Relaxed structures: Ga8Te2Se3S3

In Ga8Te2Se3S3, one Ga atom in 24 (site 2 of 8) was replaced by Si, Fe or Ge. All runs used one cell of 48 atoms, in which the atoms and the lattice relaxed.

Si substituting for Ga (site 2 of 8) in Ga8Te2Se3S3 (P3m1), 1 in 24, spin-polarized, relaxed in PBE+D3(BJ):
{"group": "P31m", "cell": {"a": 6.559, "c": 31.666}, "sites": [["Ga", "1a", 0, 0, 0.0345], ["Ga", "1a", 0, 0, 0.4544], ["Ga", "1a", 0, 0, 0.9577], ["Ga", "2b", "1/3", "2/3", 0.0345], ["Ga", "2b", "1/3", "2/3", 0.4532], ["Ga", "2b", "1/3", "2/3", 0.5302], ["Ga", "2b", "1/3", "2/3", 0.9577], ["Ga", "3c", 0, 0.6667, 0.213], ["Ga", "3c", 0, 0.6668, 0.793], ["Ga", "3c", 0, 0.6669, 0.2904], ["Ga", "3c", 0, 0.6669, 0.7155], ["S", "3c", 0, 0.3333, 0.8239], ["S", "3c", 0, 0.3333, 0.1816], ["S", "3c", 0, 0.6648, 0.4231], ["Se", "3c", 0, 0.3335, 0.3272], ["Se", "3c", 0, 0.3339, 0.6781], ["Se", "3c", 0, 0.6667, 0.9208], ["Si", "1a", 0, 0, 0.5341], ["Te", "3c", 0, 0.6667, 0.0791], ["Te", "3c", 0, 0.67, 0.577]]}

Fe substituting for Ga (site 2 of 8) in Ga8Te2Se3S3 (P3m1), 1 in 24, spin-polarized, relaxed in PBE+D3(BJ):
{"group": "P31m", "cell": {"a": 6.519, "c": 31.839}, "sites": [["Fe", "1a", 0, 0, 0.536], ["Ga", "1a", 0, 0, 0.0346], ["Ga", "1a", 0, 0, 0.4589], ["Ga", "1a", 0, 0, 0.9582], ["Ga", "2b", "1/3", "2/3", 0.0346], ["Ga", "2b", "1/3", "2/3", 0.4515], ["Ga", "2b", "1/3", "2/3", 0.5286], ["Ga", "2b", "1/3", "2/3", 0.9582], ["Ga", "3c", 0, 0.6665, 0.7927], ["Ga", "3c", 0, 0.6667, 0.2133], ["Ga", "3c", 0, 0.6667, 0.7158], ["Ga", "3c", 0, 0.6667, 0.2902], ["S", "3c", 0, 0.3332, 0.8242], ["S", "3c", 0, 0.3333, 0.1814], ["S", "3c", 0, 0.6665, 0.4218], ["Se", "3c", 0, 0.3331, 0.6787], ["Se", "3c", 0, 0.3334, 0.3269], ["Se", "3c", 0, 0.6667, 0.9212], ["Te", "3c", 0, 0.6667, 0.0796], ["Te", "3c", 0, 0.6683, 0.5765]]}

Ge substituting for Ga (site 2 of 8) in Ga8Te2Se3S3 (P3m1), 1 in 24, spin-polarized, relaxed in PBE+D3(BJ):
{"group": "P31m", "cell": {"a": 6.569, "c": 31.728}, "sites": [["Ga", "1a", 0, 0, 0.0346], ["Ga", "1a", 0, 0, 0.4509], ["Ga", "1a", 0, 0, 0.958], ["Ga", "2b", "1/3", "2/3", 0.0346], ["Ga", "2b", "1/3", "2/3", 0.4537], ["Ga", "2b", "1/3", "2/3", 0.5309], ["Ga", "2b", "1/3", "2/3", 0.958], ["Ga", "3c", 0, 0.6665, 0.2126], ["Ga", "3c", 0, 0.6667, 0.7935], ["Ga", "3c", 0, 0.6668, 0.2898], ["Ga", "3c", 0, 0.6669, 0.7162], ["Ge", "1a", 0, 0, 0.5325], ["S", "3c", 0, 0.3332, 0.8243], ["S", "3c", 0, 0.3332, 0.1813], ["S", "3c", 0, 0.6575, 0.4222], ["Se", "3c", 0, 0.3333, 0.3265], ["Se", "3c", 0, 0.3337, 0.6791], ["Se", "3c", 0, 0.6667, 0.9211], ["Te", "3c", 0, 0.6622, 0.5776], ["Te", "3c", 0, 0.6667, 0.079]]}
